Relaxed structures: InAl4Sb5

Films of InAl4Sb5 with (100) faces were cut to different thicknesses. Each has the bulk's composition, and bare surfaces. Indices refer to the conventional cell of the ordered crystal (I-4). On the cubic axes of the simpler crystal in which Al and In aren't told apart, (100) is of the type {310}. The in-plane lattice was held at the bulk's, and all atoms relaxed.

InAl4Sb5 (I-4), relaxed in PBEsol:
{"group": "I-4", "cell": {"a": 9.839, "c": 6.226}, "sites": [["Al", "8g", 0.0998, 0.1971, 0.2497], ["In", "2d", 0, 0.5, 0.75], ["Sb", "2b", 0, 0, 0.5], ["Sb", "8g", 0.1045, 0.7074, 0.013]]}

The (100) surface of InAl4Sb5 (I-4), 4.9 Å film, relaxed in PBEsol:
10
Lattice="9.8387 0 0 0 6.2264 0 0 0 17.0803" pbc="T T F"
Sb 0.653 5.146 6.416
Al 5.462 2.854 7.3
Sb 8.226 3.185 7.389
Al 3.072 4.565 7.713
Sb 4.919 0.348 8.54
In 0 0.84 8.54
Al 6.767 4.565 9.368
Sb 1.613 3.185 9.691
Al 4.377 2.854 9.78
Sb 9.186 5.146 10.665

The (100) surface of InAl4Sb5 (I-4), 9.8 Å film, relaxed in PBEsol:
20
Lattice="9.8387 0 0 0 6.2264 0 0 0 21.9998" pbc="T T F"
Sb 0.488 5.414 6.649
Sb 8.196 3.522 7.232
Al 4.96 2.887 8.225
Al 2.61 4.848 8.162
In 9.671 1.368 8.384
Sb 4.922 6.21 8.404
Al 6.978 4.622 9.374
Sb 2.06 2.688 9.608
Al 4.066 1.223 10.646
Sb 8.777 6.134 10.686
Sb 5.981 3.021 11.314
Al 0.854 4.336 11.354
Sb 2.859 5.801 12.391
Al 7.78 1.508 12.625
Sb 9.836 3.096 13.596
In 5.087 4.481 13.616
Al 2.309 1.735 13.838
Al 9.798 6 13.775
Sb 6.562 0.409 14.768
Sb 4.431 2.301 15.351

The (100) surface of InAl4Sb5 (I-4), 14.8 Å film, relaxed in PBEsol:
30
Lattice="9.8387 0 0 0 6.2264 0 0 0 26.9193" pbc="T T F"
Sb 0.461 5.482 6.595
Sb 8.175 3.573 7.231
Al 5.024 2.91 8.136
Al 2.588 4.923 8.106
In 9.718 1.452 8.367
Sb 4.945 6.208 8.362
Al 6.977 4.636 9.419
Sb 2.053 2.84 9.648
Al 4.048 1.285 10.538
Sb 8.833 6.146 10.594
Sb 6.001 2.951 11.347
Al 0.97 4.557 11.45
Al 7.921 1.481 12.512
Sb 2.878 6.142 12.467
Sb 0 3.076 13.46
In 4.919 4.491 13.46
Al 1.918 1.481 14.408
Sb 6.961 6.142 14.452
Al 8.869 4.557 15.469
Sb 3.838 2.951 15.572
Sb 1.006 6.146 16.325
Al 5.79 1.285 16.381
Sb 7.786 2.84 17.271
Al 2.861 4.636 17.5
In 0.121 1.452 18.552
Sb 4.893 6.208 18.557
Al 4.814 2.91 18.784
Al 7.25 4.923 18.814
Sb 1.664 3.573 19.688
Sb 9.377 5.482 20.324

The (100) surface of InAl4Sb5 (I-4), 19.7 Å film, relaxed in PBEsol:
40
Lattice="9.8387 0 0 0 6.2264 0 0 0 31.8388" pbc="T T F"
Sb 0.467 5.505 6.583
Sb 8.19 3.587 7.202
Al 4.953 2.94 8.144
Al 2.595 4.943 8.091
Sb 4.93 0.03 8.396
In 9.715 1.465 8.368
Al 6.975 4.65 9.376
Sb 2.039 2.872 9.647
Al 4.03 1.336 10.572
Sb 8.819 6.15 10.588
Sb 6.007 3 11.335
Al 0.96 4.567 11.461
Al 7.907 1.5 12.493
Sb 2.855 6.165 12.481
In 4.949 4.569 13.436
Sb 0.003 3.057 13.459
Sb 6.954 0.015 14.491
Al 1.922 1.476 14.457
Al 8.856 4.603 15.393
Sb 3.903 2.947 15.478
Al 5.902 1.49 16.446
Sb 1.016 6.06 16.361
Sb 7.804 3.128 17.348
Al 2.997 4.59 17.381
In 9.809 1.455 18.403
Sb 4.917 6.17 18.38
Al 6.851 4.613 19.345
Sb 2.064 3.051 19.357
Al 3.96 1.454 20.377
Sb 8.751 6.113 20.504
Sb 5.939 3.037 21.251
Al 0.889 4.449 21.266
Sb 2.881 5.985 22.191
Al 7.783 1.537 22.463
Sb 9.828 3.143 23.443
In 5.043 4.578 23.471
Al 2.325 1.829 23.748
Al 9.805 6.054 23.694
Sb 6.568 0.474 24.636
Sb 4.452 2.392 25.256
